Relaxed structures: HfZr4O10

Films of HfZr4O10 were cut with (100) or (101) faces. Each has the bulk's composition, and bare surfaces. Indices refer to the conventional cell of the ordered crystal (I4/m). On the cubic axes of the simpler crystal in which Zr and Hf aren't told apart, (100) is of the type {310} and (101) is of the type {531}. The in-plane lattice was held at the bulk's, and all atoms relaxed.

HfZr4O10 (I4/m), relaxed in PBEsol (Quantum ESPRESSO):
{"group": "I4/m", "cell": {"a": 8.0, "c": 5.059}, "sites": [["Hf", "2b", 0, 0, 0.5], ["O", "4d", 0, 0.5, 0.25], ["O", "16i", 0.0998, 0.8007, 0.2509], ["Zr", "8h", 0.1, 0.2998, 0]]}

The (100) surface of HfZr4O10 (I4/m), 8.0 Å film, relaxed in PBEsol (Quantum ESPRESSO):
30
Lattice="5.0594 0 0 0 7.9996 0 0 0 20.2029" pbc="T T F"
O 1.225 2.734 6.404
O 3.834 2.734 6.404
Zr 0 6.835 6.822
O 1.244 5.434 7.333
O 3.816 5.434 7.333
Zr 2.53 1.731 7.423
Hf 0 3.647 7.645
O 1.265 7.963 7.872
O 3.794 7.963 7.872
O 1.265 2.435 8.939
O 3.794 2.435 8.939
Zr 2.53 6.22 8.959
Zr 0 0.762 9.703
O 1.293 4.786 9.877
O 3.767 4.786 9.877
O 1.237 7.213 10.326
O 3.822 7.213 10.326
Zr 2.53 3.238 10.5
Zr 0 5.779 11.244
O 1.264 1.565 11.264
O 3.795 1.565 11.264
O 1.264 4.037 12.331
O 3.795 4.037 12.331
Hf 2.53 0.352 12.558
Zr 0 2.269 12.78
O 1.286 6.565 12.87
O 3.773 6.565 12.87
Zr 2.53 5.165 13.381
O 1.304 1.266 13.799
O 3.755 1.266 13.799

The (101) surface of HfZr4O10 (I4/m), 8.5 Å film, relaxed in PBEsol (Quantum ESPRESSO):
30
Lattice="6.1964 0 0 -1.0327 6.1098 0 0 0 21.0998" pbc="T T F"
O 1.038 4.961 6.417
O 4.8 3.615 6.55
Zr 2.762 4.239 6.925
O 3.88 5.955 6.995
O 2.843 2.213 7.217
Zr 4.962 1.841 7.573
Hf -0.471 5.068 7.691
O 0.68 0.967 7.98
O 0.013 3.229 8.668
O 2.437 4.218 8.885
Zr 1.945 2.07 9.116
O 4.153 1.749 9.415
O 4.861 5.067 9.698
O 2.192 0.256 10.149
Zr 2.997 5.505 10.51
Zr 5.265 3.223 10.589
O 0.906 2.363 10.95
O 3.401 3.661 11.402
O 5.142 0.87 11.685
Zr 1.153 0.548 11.984
O -0.372 4.51 12.215
O 2.053 5.499 12.432
O 2.418 1.651 13.12
Hf 2.536 3.66 13.409
Zr 4.332 0.777 13.527
O 0.255 0.406 13.883
O 4.382 2.774 14.105
Zr -0.696 4.489 14.175
O 3.462 5.113 14.55
O 1.028 3.767 14.682
